Relaxed structures: Cd12Hg4PS15

A second P atom was put on S sites at different distances from the first, in P-doped Cd3HgS4. All runs used one cell of 32 atoms, in which the atoms and the lattice relaxed.

Cd12Hg4PS15 (Imm2), spin-polarized, relaxed in r2SCAN:
{"group": "Imm2", "cell": {"a": 8.263, "b": 8.29, "c": 23.862}, "sites": [["Cd", "4c", 0.2441, 0, 0.6251], ["Cd", "4c", 0.2474, 0.5, 0.8765], ["Cd", "4c", 0.2475, 0, 0.8747], ["Cd", "4c", 0.2485, 0.5, 0.6238], ["Cd", "4d", 0, 0.2437, 0.4996], ["Cd", "4d", 0, 0.251, 0.0006], ["Hg", "4d", 0, 0.2479, 0.2517], ["Hg", "4d", 0, 0.2517, 0.7487], ["P", "2a", 0, 0, 0.5623], ["S", "2a", 0, 0, 0.0622], ["S", "2a", 0, 0, 0.3154], ["S", "2a", 0, 0, 0.8116], ["S", "2b", 0, 0.5, 0.0635], ["S", "2b", 0, 0.5, 0.3137], ["S", "2b", 0, 0.5, 0.5608], ["S", "2b", 0, 0.5, 0.8131], ["S", "8e", 0.247, 0.2485, 0.1868], ["S", "8e", 0.2482, 0.248, 0.9372]]}

Cd12Hg4PS15 (Imm2), spin-polarized, relaxed in PBEsol:
{"group": "Imm2", "cell": {"a": 8.197, "b": 8.208, "c": 23.628}, "sites": [["Cd", "4c", 0.2441, 0, 0.6248], ["Cd", "4c", 0.2474, 0, 0.8747], ["Cd", "4c", 0.2475, 0.5, 0.8766], ["Cd", "4c", 0.2484, 0.5, 0.6237], ["Cd", "4d", 0, 0.2437, 0.4996], ["Cd", "4d", 0, 0.2513, 0.0006], ["Hg", "4d", 0, 0.2478, 0.2516], ["Hg", "4d", 0, 0.2518, 0.7486], ["P", "2a", 0, 0, 0.5624], ["S", "2a", 0, 0, 0.0622], ["S", "2a", 0, 0, 0.3155], ["S", "2a", 0, 0, 0.8115], ["S", "2b", 0, 0.5, 0.0636], ["S", "2b", 0, 0.5, 0.3137], ["S", "2b", 0, 0.5, 0.5608], ["S", "2b", 0, 0.5, 0.8131], ["S", "8e", 0.247, 0.2486, 0.1869], ["S", "8e", 0.2483, 0.2478, 0.9373]]}

Cd6Hg2PS7 (Amm2), close pair, spin-polarized, relaxed in r2SCAN:
{"group": "Amm2", "cell": {"a": 4.111, "b": 8.239, "c": 24.126}, "sites": [["Cd", "2b", 0.5, 0, 0.1237], ["Cd", "2b", 0.5, 0, 0.3738], ["Cd", "2b", 0.5, 0, 0.6271], ["Cd", "2b", 0.5, 0, 0.8754], ["Cd", "4d", 0, 0.2445, 0.7498], ["Hg", "4d", 0, 0.2463, 0.5003], ["P", "2a", 0, 0, 0.8131], ["S", "2a", 0, 0, 0.0621], ["S", "2a", 0, 0, 0.3112], ["S", "2a", 0, 0, 0.5649], ["S", "4e", 0.5, 0.2463, 0.1868], ["S", "4e", 0.5, 0.2476, 0.4374]]}

Cd6Hg2PS7 (started in Amm2), close pair, spin-polarized, relaxed in PBEsol (doubtful):
{"group": "Imm2", "cell": {"a": 8.14, "b": 8.179, "c": 23.85}, "sites": [["Cd", "4c", 0.243, 0.5, 0.2502], ["Cd", "4c", 0.243, 0, 0.2503], ["Cd", "4d", 0, 0.25, 0.8765], ["Cd", "4d", 0, 0.25, 0.1249], ["Cd", "4d", 0, 0.25, 0.6265], ["Cd", "4d", 0, 0.25, 0.373], ["Hg", "4c", 0.2462, 0.5, 0.5], ["Hg", "4c", 0.2462, 0, 0.4999], ["P", "2a", 0, 0, 0.186], ["P", "2b", 0, 0.5, 0.1859], ["S", "2a", 0, 0, 0.435], ["S", "2a", 0, 0, 0.6889], ["S", "2a", 0, 0, 0.9379], ["S", "2b", 0, 0.5, 0.435], ["S", "2b", 0, 0.5, 0.6889], ["S", "2b", 0, 0.5, 0.9379], ["S", "8e", 0.2461, 0.25, 0.8129], ["S", "8e", 0.2476, 0.25, 0.5626]]}

Cd6Hg2PS7 (Cmm2), middle pair, spin-polarized, relaxed in r2SCAN:
{"group": "Cmm2", "cell": {"a": 8.22, "b": 8.23, "c": 12.083}, "sites": [["Cd", "4d", 0.2454, 0, 0.2489], ["Cd", "4d", 0.25, 0.5, 0.7508], ["Cd", "4e", 0, 0.245, 0.9998], ["Hg", "4e", 0, 0.2497, 0.5006], ["P", "2a", 0, 0, 0.1248], ["S", "2a", 0, 0, 0.6271], ["S", "2b", 0, 0.5, 0.1246], ["S", "2b", 0, 0.5, 0.6267], ["S", "4c", 0.25, 0.25, 0.3749], ["S", "4c", 0.25, 0.25, 0.8734]]}

Cd6Hg2PS7 (Cmm2), middle pair, spin-polarized, relaxed in PBEsol:
{"group": "Cmm2", "cell": {"a": 8.145, "b": 8.162, "c": 11.955}, "sites": [["Cd", "4d", 0.2457, 0, 0.2487], ["Cd", "4d", 0.2499, 0, 0.751], ["Cd", "4e", 0, 0.2452, 0.0001], ["Hg", "4e", 0, 0.2497, 0.5005], ["P", "2a", 0, 0, 0.1247], ["S", "2a", 0, 0, 0.6269], ["S", "2b", 0, 0.5, 0.1245], ["S", "2b", 0, 0.5, 0.6266], ["S", "4c", 0.25, 0.25, 0.3746], ["S", "4c", 0.25, 0.25, 0.8737]]}

Cd6Hg2PS7 (Imm2), far pair, relaxed in r2SCAN:
{"group": "Imm2", "cell": {"a": 8.174, "b": 8.274, "c": 24.113}, "sites": [["Cd", "4c", 0.2422, 0.5, 0.2517], ["Cd", "4c", 0.2446, 0, 0.249], ["Cd", "4d", 0, 0.2497, 0.6274], ["Cd", "4d", 0, 0.2508, 0.3758], ["Cd", "4d", 0, 0.2546, 0.8742], ["Cd", "4d", 0, 0.2569, 0.1249], ["Hg", "4c", 0.2295, 0, 0.9969], ["Hg", "4c", 0.2487, 0, 0.5025], ["P", "2a", 0, 0, 0.9321], ["P", "2b", 0, 0.5, 0.1864], ["S", "2a", 0, 0, 0.1844], ["S", "2a", 0, 0, 0.4371], ["S", "2a", 0, 0, 0.6897], ["S", "2b", 0, 0.5, 0.4383], ["S", "2b", 0, 0.5, 0.6884], ["S", "2b", 0, 0.5, 0.9382], ["S", "8e", 0.2466, 0.2541, 0.563], ["S", "8e", 0.2485, 0.2464, 0.3122]]}

Cd6Hg2PS7 (Imm2), far pair, relaxed in PBEsol:
{"group": "Imm2", "cell": {"a": 8.111, "b": 8.2, "c": 23.854}, "sites": [["Cd", "4c", 0.2423, 0.5, 0.7515], ["Cd", "4c", 0.2448, 0, 0.7489], ["Cd", "4d", 0, 0.249, 0.1274], ["Cd", "4d", 0, 0.251, 0.8756], ["Cd", "4d", 0, 0.2536, 0.3742], ["Cd", "4d", 0, 0.2568, 0.6249], ["Hg", "4c", 0.2317, 0, 0.4973], ["Hg", "4c", 0.2491, 0, 0.0022], ["P", "2a", 0, 0, 0.4326], ["P", "2b", 0, 0.5, 0.6866], ["S", "2a", 0, 0, 0.1899], ["S", "2a", 0, 0, 0.6844], ["S", "2a", 0, 0, 0.9371], ["S", "2b", 0, 0.5, 0.1883], ["S", "2b", 0, 0.5, 0.438], ["S", "2b", 0, 0.5, 0.9383], ["S", "8e", 0.2466, 0.2537, 0.063], ["S", "8e", 0.2487, 0.2465, 0.8122]]}
